Relaxed structures: In3GaN4

Films of In3GaN4 with (11-20) faces were cut to different thicknesses. Each has the bulk's composition, and bare surfaces. Indices refer to the conventional cell of the ordered crystal (R3m). On the cubic axes of the simpler crystal in which Ga and In aren't told apart, (11-20) is of the type {110}. The in-plane lattice was held at the bulk's, and all atoms relaxed.

The (11-20) surface of In3GaN4 (R3m), 3.4 Å film, relaxed in PBEsol:
16
Lattice="11.4637 0 0 -1.0319 5.8671 0 0 0 14.7197" pbc="T T F"
N 0.599 1.172 6.411
N 8.904 2.778 6.36
N 2.821 5.495 6.509
In 2.615 1.232 6.763
In 10.914 2.839 6.75
N 5.683 4.287 6.788
In 7.713 4.336 6.924
Ga 4.572 5.731 7.028
Ga 5.088 2.797 7.691
In 8.228 1.402 7.795
N 6.198 1.354 7.932
In 2.099 4.165 7.957
In 10.399 5.772 7.969
N 3.337 2.561 8.211
N 0.083 4.106 8.308
N 8.388 5.711 8.36

The (11-20) surface of In3GaN4 (R3m), 5.2 Å film, relaxed in PBEsol:
24
Lattice="11.4637 0 0 -1.0319 5.8671 0 0 0 16.4395" pbc="T T F"
N 0.616 1.147 6.375
N 8.833 2.617 6.376
N 2.812 5.544 6.416
In 2.659 1.349 6.588
In 10.877 2.806 6.581
N 5.615 4.136 6.637
In 7.667 4.292 6.623
Ga 4.607 5.694 6.829
In 0.062 0.081 8.22
N 6.143 1.198 8.22
In 8.284 1.539 8.22
N 3.312 2.63 8.22
Ga 5.211 2.988 8.22
N 0.079 4.095 8.22
In 2.184 4.431 8.22
N 8.381 5.604 8.22
Ga 4.607 5.694 9.611
N 5.615 4.136 9.803
In 7.667 4.292 9.817
In 2.659 1.349 9.852
In 10.877 2.806 9.859
N 2.812 5.544 10.023
N 0.616 1.147 10.065
N 8.833 2.617 10.063

The (11-20) surface of In3GaN4 (R3m), 6.9 Å film, relaxed in PBEsol:
32
Lattice="11.4637 0 0 -1.0319 5.8671 0 0 0 18.1592" pbc="T T F"
N 8.819 2.599 6.343
N 0.617 1.138 6.359
N 2.832 5.535 6.412
In 2.659 1.323 6.632
In 10.862 2.785 6.598
In 7.661 4.266 6.686
N 5.61 4.151 6.754
Ga 4.597 5.707 6.947
In 0.042 0.055 8.135
In 8.271 1.525 8.14
In 2.178 4.397 8.122
N 6.136 1.184 8.246
N 3.296 2.59 8.232
Ga 5.195 2.961 8.213
N 0.069 4.071 8.176
N 8.362 5.585 8.213
Ga 5.711 0.027 9.946
N 8.878 2.652 9.946
N 5.62 4.117 9.913
N 2.78 5.524 9.927
N 0.585 1.138 9.983
In 2.694 1.463 10.037
In -0.474 2.989 10.025
In 7.755 4.459 10.019
Ga 5.113 2.774 11.212
N 6.126 1.217 11.405
In 8.177 1.332 11.474
In 2.143 4.256 11.528
In 10.346 5.719 11.561
N 3.348 2.601 11.747
N 0.101 4.071 11.8
N 8.303 5.532 11.816

The (11-20) surface of In3GaN4 (R3m), 8.6 Å film, relaxed in PBEsol:
40
Lattice="11.4637 0 0 -1.0319 5.8671 0 0 0 19.879" pbc="T T F"
N 0.621 1.125 6.327
N 8.805 2.57 6.336
N 2.842 5.539 6.418
In 2.661 1.323 6.599
In 10.851 2.759 6.565
In 7.648 4.24 6.657
N 5.605 4.139 6.789
Ga 4.596 5.696 6.982
In 0.044 0.05 8.123
N 0.066 4.062 8.142
In 2.177 4.404 8.142
In 8.267 1.517 8.163
N 3.299 2.598 8.198
N 8.362 5.577 8.172
N 6.129 1.17 8.318
Ga 5.195 2.972 8.293
Ga 5.712 0.019 9.939
N 0.585 1.121 9.939
In 2.706 1.474 9.939
N 8.842 2.628 9.939
In -0.497 2.977 9.939
N 5.598 4.064 9.939
In 7.745 4.473 9.939
N 2.771 5.5 9.939
N 6.129 1.17 11.561
Ga 5.195 2.972 11.586
In 8.267 1.517 11.716
N 3.299 2.598 11.681
N 0.066 4.062 11.737
In 2.177 4.404 11.737
N 8.362 5.577 11.707
In 0.044 0.05 11.756
Ga 4.596 5.696 12.897
N 5.605 4.139 13.09
In 7.648 4.24 13.222
In 2.661 1.323 13.28
In 10.851 2.759 13.314
N 8.805 2.57 13.543
N 2.842 5.539 13.461
N 0.621 1.125 13.552
